Relaxed structures: Gd2O2S

Films of Gd2O2S with (10-11) faces were cut to different thicknesses. Each has the bulk's composition, and bare surfaces. The in-plane lattice was held at the bulk's, and all atoms relaxed.

The (10-11) surface of Gd2O2S (P-3m1), 5.9 Å film, spin-polarized, relaxed in PBEsol:
10
Lattice="7.6202 0 0 -0.9564 3.6961 0 0 0 18.2371" pbc="T T F"
Gd 0.552 2.115 6.83
O 2.457 2.608 7.539
S 5.763 1.491 7.659
O 1.081 0.28 7.798
Gd 3.297 0.853 8.664
Gd 6.205 3.577 9.573
O 1.757 0.455 10.439
S 3.739 2.939 10.578
O 7.045 1.823 10.698
Gd 1.33 2.316 11.407

The (10-11) surface of Gd2O2S (P-3m1), 5.9 Å film, spin-polarized, relaxed in r2SCAN:
10
Lattice="7.7038 0.0033 0 -0.9653 3.7306 0 0 0 18.2371" pbc="T T F"
Gd 0.561 2.135 6.83
S 5.819 1.506 7.623
O 2.472 2.63 7.557
O 1.092 0.283 7.787
Gd 3.34 0.864 8.666
Gd 6.268 3.612 9.571
O 1.777 0.46 10.451
S 3.789 2.971 10.614
O 7.136 1.847 10.68
Gd 1.344 2.338 11.407

The (10-11) surface of Gd2O2S (P-3m1), 8.9 Å film, spin-polarized, relaxed in PBEsol:
15
Lattice="7.6202 0 0 -0.9564 3.6961 0 0 0 21.1928" pbc="T T F"
Gd 0.558 2.116 6.765
O 2.429 2.6 7.584
O 1.087 0.281 7.703
S 5.788 1.498 7.685
Gd 3.22 0.833 8.706
Gd 6.294 3.6 9.529
O 1.7 0.44 10.382
S 3.794 2.954 10.596
O 6.846 1.771 10.811
Gd 1.295 2.307 11.664
Gd 5.326 1.378 12.487
S 2.758 0.714 13.507
O -0.162 1.93 13.489
O 5.159 3.307 13.609
Gd 0.367 0.095 14.428

The (10-11) surface of Gd2O2S (P-3m1), 8.9 Å film, spin-polarized, relaxed in r2SCAN:
15
Lattice="7.7038 0.0033 0 -0.9653 3.7306 0 0 0 21.1928" pbc="T T F"
Gd 0.562 2.136 6.745
O 2.443 2.622 7.57
O 1.097 0.284 7.675
S 5.848 1.513 7.651
Gd 3.253 0.842 8.686
Gd 6.365 3.637 9.521
O 1.713 0.443 10.379
S 3.837 2.983 10.596
O 6.927 1.792 10.814
Gd 1.31 2.329 11.672
Gd 5.388 1.394 12.507
S 2.792 0.723 13.542
O -0.161 1.948 13.518
O 5.232 3.344 13.623
Gd 0.374 0.097 14.448

The (10-11) surface of Gd2O2S (P-3m1), 11.8 Å film, spin-polarized, relaxed in PBEsol:
20
Lattice="7.6202 0 0 -0.9564 3.6961 0 0 0 24.1485" pbc="T T F"
Gd 0.576 2.121 6.767
S 5.783 1.496 7.638
O 2.432 2.601 7.624
O 1.098 0.284 7.707
Gd 3.22 0.833 8.742
Gd 6.28 3.597 9.487
O 1.682 0.435 10.415
S 3.8 2.955 10.624
O 6.841 1.77 10.736
Gd 1.232 2.291 11.682
Gd 5.401 1.397 12.467
O -0.209 1.918 13.412
S 2.832 0.733 13.525
O 4.951 3.253 13.734
Gd 0.352 0.091 14.661
Gd 3.412 2.855 15.407
O 5.535 3.404 16.442
O 4.201 1.087 16.525
S 0.85 2.192 16.511
Gd 6.057 1.567 17.382

The (10-11) surface of Gd2O2S (P-3m1), 11.8 Å film, spin-polarized, relaxed in r2SCAN:
20
Lattice="7.7038 0.0033 0 -0.9653 3.7306 0 0 0 24.1485" pbc="T T F"
Gd 0.577 2.14 6.732
S 5.839 1.511 7.588
O 2.44 2.622 7.599
O 1.103 0.285 7.663
Gd 3.25 0.841 8.709
Gd 6.347 3.632 9.463
O 1.69 0.437 10.395
S 3.843 2.985 10.612
O 6.917 1.79 10.723
Gd 1.239 2.311 11.672
Gd 5.468 1.415 12.476
O -0.21 1.936 13.425
S 2.864 0.741 13.536
O 5.017 3.288 13.753
Gd 0.36 0.093 14.685
Gd 3.457 2.885 15.439
O 4.267 1.104 16.55
O 5.604 3.44 16.486
S 0.868 2.215 16.56
Gd 6.13 1.586 17.416
